Relaxed structures: Na2Ag2SeTe

In Na2Ag2SeTe, every Na atom was replaced by Li or K. Each began in the structure of Na2Ag2SeTe, and the atoms and the lattice relaxed within its symmetry.

Na2Ag2SeTe (P4mm), relaxed in r2SCAN+D3(BJ) (GPAW):
{"group": "P4mm", "cell": {"a": 4.329, "c": 7.345}, "sites": [["Ag", "2c", 0, 0.5, 0.9905], ["Na", "1a", 0, 0, 0.6718], ["Na", "1b", 0.5, 0.5, 0.349], ["Se", "1b", 0.5, 0.5, 0.7477], ["Te", "1a", 0, 0, 0.2505]]}

Na2Ag2SeTe (P4mm), relaxed in PBE+D3 (SIESTA):
{"group": "P4mm", "cell": {"a": 4.375, "c": 7.335}, "sites": [["Ag", "2c", 0, 0.5, 0.9904], ["Na", "1a", 0, 0, 0.6755], ["Na", "1b", 0.5, 0.5, 0.3427], ["Se", "1b", 0.5, 0.5, 0.7453], ["Te", "1a", 0, 0, 0.2557]]}

Li2Ag2SeTe (P4mm), relaxed in PBE+D3 (SIESTA):
{"group": "P4mm", "cell": {"a": 4.163, "c": 6.907}, "sites": [["Ag", "2c", 0, 0.5, 0.9894], ["Li", "1a", 0, 0, 0.687], ["Li", "1b", 0.5, 0.5, 0.3315], ["Se", "1b", 0.5, 0.5, 0.7161], ["Te", "1a", 0, 0, 0.2866]]}

K2Ag2SeTe (P4mm), relaxed in r2SCAN+D3(BJ) (GPAW):
{"group": "P4mm", "cell": {"a": 4.596, "c": 7.744}, "sites": [["Ag", "2c", 0, 0.5, 0.9926], ["K", "1a", 0, 0, 0.6718], ["K", "1b", 0.5, 0.5, 0.3485], ["Se", "1b", 0.5, 0.5, 0.7783], ["Te", "1a", 0, 0, 0.2161]]}

K2Ag2SeTe (P4mm), relaxed in PBE+D3 (SIESTA):
{"group": "P4mm", "cell": {"a": 4.677, "c": 7.767}, "sites": [["Ag", "2c", 0, 0.5, 0.9923], ["K", "1a", 0, 0, 0.6727], ["K", "1b", 0.5, 0.5, 0.3431], ["Se", "1b", 0.5, 0.5, 0.7804], ["Te", "1a", 0, 0, 0.2192]]}
